Relaxed structures: Ni2AlAs

Biaxial strain was applied to Ni2AlAs in the (100) plane. Positive strain is tensile. Indices refer to the conventional cell of the ordered crystal (Pmc21). The atoms and the rest of the lattice relaxed, so that the only stress is the imposed one.

Ni2AlAs (Pmc21), +1% biaxial strain in the (100) plane, relaxed in PBEsol (VASP):
{"group": "Pmc2_1", "cell": {"a": 3.522, "b": 5.624, "c": 5.304}, "sites": [["Al", "2b", 0.5, 0.1465, 0.8169], ["As", "2a", 0, 0.3316, 0.1806], ["Ni", "2a", 0, 0.0685, 0.513], ["Ni", "2b", 0.5, 0.4374, 0.4894]]}

Ni2AlAs (Pmc21), +2% biaxial strain in the (100) plane, relaxed in PBEsol (VASP):
{"group": "Pmc2_1", "cell": {"a": 3.48, "b": 5.679, "c": 5.356}, "sites": [["Al", "2b", 0.5, 0.1504, 0.8159], ["As", "2a", 0, 0.3293, 0.1819], ["Ni", "2a", 0, 0.0681, 0.5118], ["Ni", "2b", 0.5, 0.438, 0.4904]]}

Ni2AlAs (Pmc21), +3% biaxial strain in the (100) plane, relaxed in PBEsol (VASP):
{"group": "Pmc2_1", "cell": {"a": 3.436, "b": 5.735, "c": 5.409}, "sites": [["Al", "2b", 0.5, 0.1544, 0.815], ["As", "2a", 0, 0.3272, 0.183], ["Ni", "2a", 0, 0.0679, 0.5107], ["Ni", "2b", 0.5, 0.4385, 0.4913]]}

Ni2AlAs (Pmc21), +3% biaxial strain in the (100) plane, other dimensions held, relaxed in PBEsol (VASP):
{"group": "Pmc2_1", "cell": {"a": 3.563, "b": 5.735, "c": 5.409}, "sites": [["Al", "2b", 0.5, 0.1485, 0.8138], ["As", "2a", 0, 0.33, 0.1842], ["Ni", "2a", 0, 0.0659, 0.5106], ["Ni", "2b", 0.5, 0.4401, 0.4915]]}
